Relaxed structures: La3Si2C2

Films of La3Si2C2 with (100) faces were cut to different thicknesses. Each has the bulk's composition, and bare surfaces. Indices refer to the conventional cell of the ordered crystal (I4/mmm). The in-plane lattice was held at the bulk's, and all atoms relaxed.

La3Si2C2 (I4/mmm), relaxed in r2SCAN (our DFT code):
{"group": "I4/mmm", "cell": {"a": 3.882, "c": 20.125}, "sites": [["C", "4e", 0, 0, 0.3122], ["La", "2a", 0, 0, 0], ["La", "4e", 0, 0, 0.1843], ["Si", "4e", 0, 0, 0.4026]]}

La3Si2C2 (I4/mmm), relaxed in vdW-DF3-opt1 (Quantum ESPRESSO):
{"group": "I4/mmm", "cell": {"a": 3.838, "c": 19.969}, "sites": [["C", "4e", 0, 0, 0.3121], ["La", "2a", 0, 0, 0], ["La", "4e", 0, 0, 0.184], ["Si", "4e", 0, 0, 0.404]]}

The (100) surface of La3Si2C2 (I4/mmm), 3.8 Å film, relaxed in r2SCAN (our DFT code):
14
Lattice="20.125 0 0 0 3.8818 0 0 0 14.91" pbc="T T F"
La 10.063 1.941 5.983
La 5.772 1.941 6.086
La 14.353 1.941 6.086
Si 8.013 0 7.065
Si 12.112 0 7.065
C 3.78 1.941 7.438
C 16.345 1.941 7.438
C 6.283 0 7.472
C 13.842 0 7.472
Si 2.05 1.941 7.845
Si 18.075 1.941 7.845
La 4.291 0 8.824
La 15.834 0 8.824
La 0 0 8.927

The (100) surface of La3Si2C2 (I4/mmm), 3.8 Å film, relaxed in PBEsol (our DFT code):
14
Lattice="19.8575 0 0 0 3.82 0 0 0 14.91" pbc="T T F"
La 9.929 1.91 6.009
La 5.759 1.91 6.124
La 14.098 1.91 6.124
Si 7.951 0 7.188
Si 11.907 0 7.188
C 3.729 1.91 7.377
C 16.129 1.91 7.377
C 6.2 0 7.533
C 13.658 0 7.533
Si 1.978 1.91 7.722
Si 17.88 1.91 7.722
La 4.169 0 8.786
La 15.688 0 8.786
La 0 0 8.901

The (100) surface of La3Si2C2 (I4/mmm), 3.8 Å film, relaxed in vdW-DF3-opt1 (Quantum ESPRESSO):
14
Lattice="19.9684 0 0 0 3.8381 0 0 0 14.91" pbc="T T F"
La 5.83 1.919 6.143
La 9.984 1.919 6.083
La 14.138 1.919 6.143
Si 8.011 0 7.299
Si 11.957 0 7.299
C 3.738 1.919 7.334
C 16.23 1.919 7.334
C 6.246 0 7.576
C 13.722 0 7.576
Si 1.973 1.919 7.611
Si 17.996 1.919 7.611
La 0 0 8.827
La 4.154 0 8.767
La 15.814 0 8.767

The (100) surface of La3Si2C2 (I4/mmm), 5.7 Å film, relaxed in r2SCAN (our DFT code):
21
Lattice="20.125 0 0 0 3.8818 0 0 0 16.8199" pbc="T T F"
Si 2.042 1.941 6.529
Si 18.083 1.941 6.529
C 3.778 1.941 6.625
La 6.231 1.941 6.589
La 13.894 1.941 6.589
C 16.347 1.941 6.625
La 10.063 1.941 6.989
La 0 0 8.41
La 3.685 0 8.41
C 6.182 0 8.41
Si 8.064 0 8.41
Si 12.061 0 8.41
C 13.943 0 8.41
La 16.44 0 8.41
La 10.063 1.941 9.831
C 3.778 1.941 10.195
La 6.231 1.941 10.231
La 13.894 1.941 10.231
C 16.347 1.941 10.195
Si 2.042 1.941 10.291
Si 18.083 1.941 10.291

The (100) surface of La3Si2C2 (I4/mmm), 5.7 Å film, relaxed in PBEsol (our DFT code):
21
Lattice="19.8575 0 0 0 3.82 0 0 0 16.8199" pbc="T T F"
Si 1.973 1.91 6.599
C 3.724 1.91 6.646
La 6.165 1.91 6.603
La 13.693 1.91 6.603
C 16.134 1.91 6.646
Si 17.884 1.91 6.599
La 9.929 1.91 6.998
La 0 0 8.41
La 3.646 0 8.41
C 6.097 0 8.41
Si 7.971 0 8.41
Si 11.886 0 8.41
C 13.76 0 8.41
La 16.211 0 8.41
La 9.929 1.91 9.822
Si 1.973 1.91 10.221
C 3.724 1.91 10.174
La 6.165 1.91 10.217
La 13.693 1.91 10.217
C 16.134 1.91 10.174
Si 17.884 1.91 10.221

The (100) surface of La3Si2C2 (I4/mmm), 5.7 Å film, relaxed in vdW-DF3-opt1 (Quantum ESPRESSO):
21
Lattice="19.9684 0 0 0 3.8381 0 0 0 16.8199" pbc="T T F"
Si 1.984 1.919 6.563
C 3.734 1.919 6.638
La 6.2 1.919 6.592
La 13.769 1.919 6.592
C 16.234 1.919 6.638
Si 17.985 1.919 6.563
La 9.984 1.919 6.963
La 0 0 8.41
La 3.674 0 8.41
C 6.139 0 8.41
Si 8.022 0 8.41
Si 11.947 0 8.41
C 13.83 0 8.41
La 16.295 0 8.41
La 9.984 1.919 9.857
C 3.734 1.919 10.182
La 6.2 1.919 10.228
La 13.769 1.919 10.228
C 16.234 1.919 10.182
Si 1.984 1.919 10.257
Si 17.985 1.919 10.257

The (100) surface of La3Si2C2 (I4/mmm), 7.6 Å film, relaxed in r2SCAN (our DFT code):
28
Lattice="20.125 0 0 0 3.8818 0 0 0 18.7299" pbc="T T F"
La 6.107 1.941 6.432
La 14.018 1.941 6.432
Si 2.012 1.941 6.637
Si 18.114 1.941 6.637
C 3.744 1.941 6.814
C 16.381 1.941 6.814
La 10.063 1.941 6.886
La 0 0 8.1
C 6.176 0 8.099
Si 8.025 0 8.06
Si 12.1 0 8.06
C 13.949 0 8.099
La 3.661 0 8.534
La 16.464 0 8.534
La 6.401 1.941 10.196
La 13.724 1.941 10.196
C 3.887 1.941 10.63
La 10.063 1.941 10.63
C 16.238 1.941 10.63
Si 2.038 1.941 10.669
Si 18.087 1.941 10.669
La 0 0 11.844
C 6.318 0 11.916
C 13.807 0 11.916
Si 8.051 0 12.093
Si 12.074 0 12.093
La 3.956 0 12.298
La 16.169 0 12.298

The (100) surface of La3Si2C2 (I4/mmm), 7.6 Å film, relaxed in PBEsol (our DFT code):
28
Lattice="19.8575 0 0 0 3.82 0 0 0 18.7299" pbc="T T F"
La 6.036 1.91 6.455
La 13.822 1.91 6.455
Si 1.933 1.91 6.772
La 9.929 1.91 6.799
Si 17.925 1.91 6.772
C 3.686 1.91 6.855
C 16.172 1.91 6.855
C 6.101 0 8.099
Si 7.961 0 8.098
Si 11.897 0 8.098
C 13.756 0 8.099
La 0 0 8.31
La 3.618 0 8.559
La 16.239 0 8.559
La 6.31 1.91 10.171
La 13.547 1.91 10.171
La 9.929 1.91 10.42
Si 1.968 1.91 10.632
C 3.828 1.91 10.631
C 16.03 1.91 10.631
Si 17.889 1.91 10.632
La 0 0 11.931
C 6.243 0 11.875
C 13.615 0 11.875
Si 7.996 0 11.958
Si 11.862 0 11.958
La 3.893 0 12.275
La 15.964 0 12.275

The (100) surface of La3Si2C2 (I4/mmm), 7.6 Å film, relaxed in vdW-DF3-opt1 (Quantum ESPRESSO):
28
Lattice="19.9684 0 0 0 3.8381 0 0 0 18.7299" pbc="T T F"
La 6.082 1.919 6.453
La 13.887 1.919 6.453
Si 1.955 1.919 6.716
Si 18.014 1.919 6.716
C 3.708 1.919 6.827
La 9.984 1.919 6.805
C 16.261 1.919 6.827
C 6.146 0 8.115
Si 8.015 0 8.12
Si 11.953 0 8.12
C 13.822 0 8.115
La 0 0 8.262
La 3.643 0 8.545
La 16.325 0 8.545
La 6.341 1.919 10.185
La 13.627 1.919 10.185
La 9.984 1.919 10.468
Si 1.969 1.919 10.61
C 3.838 1.919 10.615
C 16.131 1.919 10.615
Si 17.999 1.919 10.61
La 0 0 11.925
C 6.277 0 11.903
C 13.692 0 11.903
Si 8.03 0 12.014
Si 11.939 0 12.014
La 3.902 0 12.277
La 16.066 0 12.277

The (100) surface of La3Si2C2 (I4/mmm), 9.5 Å film, relaxed in r2SCAN (our DFT code):
35
Lattice="20.125 0 0 0 3.8818 0 0 0 20.6399" pbc="T T F"
Si 2.059 1.941 6.487
La 6.227 1.941 6.523
La 13.898 1.941 6.523
Si 18.066 1.941 6.487
C 3.781 1.941 6.644
C 16.344 1.941 6.644
La 10.063 1.941 6.954
La 0 0 8.19
C 6.204 0 8.234
C 13.921 0 8.234
Si 8.053 0 8.265
Si 12.072 0 8.265
La 3.687 0 8.426
La 16.438 0 8.426
Si 1.926 1.941 10.32
C 3.767 1.941 10.32
La 6.345 1.941 10.32
La 10.063 1.941 10.32
La 13.78 1.941 10.32
C 16.358 1.941 10.32
Si 18.199 1.941 10.32
La 3.687 0 12.214
La 16.438 0 12.214
C 6.204 0 12.406
Si 8.053 0 12.375
Si 12.072 0 12.375
C 13.921 0 12.406
La 0 0 12.45
La 10.063 1.941 13.686
C 3.781 1.941 13.996
C 16.344 1.941 13.996
La 6.227 1.941 14.117
La 13.898 1.941 14.117
Si 2.059 1.941 14.153
Si 18.066 1.941 14.153

The (100) surface of La3Si2C2 (I4/mmm), 9.5 Å film, relaxed in PBEsol (our DFT code):
35
Lattice="19.8575 0 0 0 3.82 0 0 0 20.6399" pbc="T T F"
Si 1.993 1.91 6.582
La 6.156 1.91 6.562
La 13.701 1.91 6.562
Si 17.864 1.91 6.582
C 3.733 1.91 6.696
C 16.125 1.91 6.696
La 9.929 1.91 6.999
La 0 0 8.249
C 6.115 0 8.257
Si 7.962 0 8.321
Si 11.896 0 8.321
C 13.743 0 8.257
La 3.636 0 8.454
La 16.221 0 8.454
Si 1.873 1.91 10.32
C 3.717 1.91 10.32
La 6.275 1.91 10.32
La 9.929 1.91 10.32
La 13.583 1.91 10.32
C 16.14 1.91 10.32
Si 17.984 1.91 10.32
La 3.636 0 12.186
La 16.221 0 12.186
Si 7.962 0 12.319
Si 11.896 0 12.319
La 0 0 12.391
C 6.115 0 12.383
C 13.743 0 12.383
La 9.929 1.91 13.641
C 3.733 1.91 13.943
C 16.125 1.91 13.943
Si 1.993 1.91 14.058
La 6.156 1.91 14.078
La 13.701 1.91 14.078
Si 17.864 1.91 14.058

The (100) surface of La3Si2C2 (I4/mmm), 9.5 Å film, relaxed in vdW-DF3-opt1 (Quantum ESPRESSO):
35
Lattice="19.9684 0 0 0 3.8381 0 0 0 20.6399" pbc="T T F"
Si 2.007 1.919 6.533
La 6.187 1.919 6.541
La 13.781 1.919 6.541
Si 17.962 1.919 6.533
C 3.745 1.919 6.676
C 16.223 1.919 6.676
La 9.984 1.919 6.964
La 0 0 8.239
C 6.155 0 8.255
Si 8.011 0 8.308
Si 11.958 0 8.308
C 13.813 0 8.255
La 3.661 0 8.446
La 16.307 0 8.446
Si 1.876 1.919 10.32
C 3.729 1.919 10.32
La 6.303 1.919 10.32
La 9.984 1.919 10.32
La 13.665 1.919 10.32
C 16.239 1.919 10.32
Si 18.092 1.919 10.32
La 3.661 0 12.193
La 16.307 0 12.193
Si 8.011 0 12.332
Si 11.958 0 12.332
La 0 0 12.4
C 6.155 0 12.385
C 13.813 0 12.385
La 9.984 1.919 13.676
C 3.745 1.919 13.964
C 16.223 1.919 13.964
Si 2.007 1.919 14.106
La 6.187 1.919 14.099
La 13.781 1.919 14.099
Si 17.962 1.919 14.106
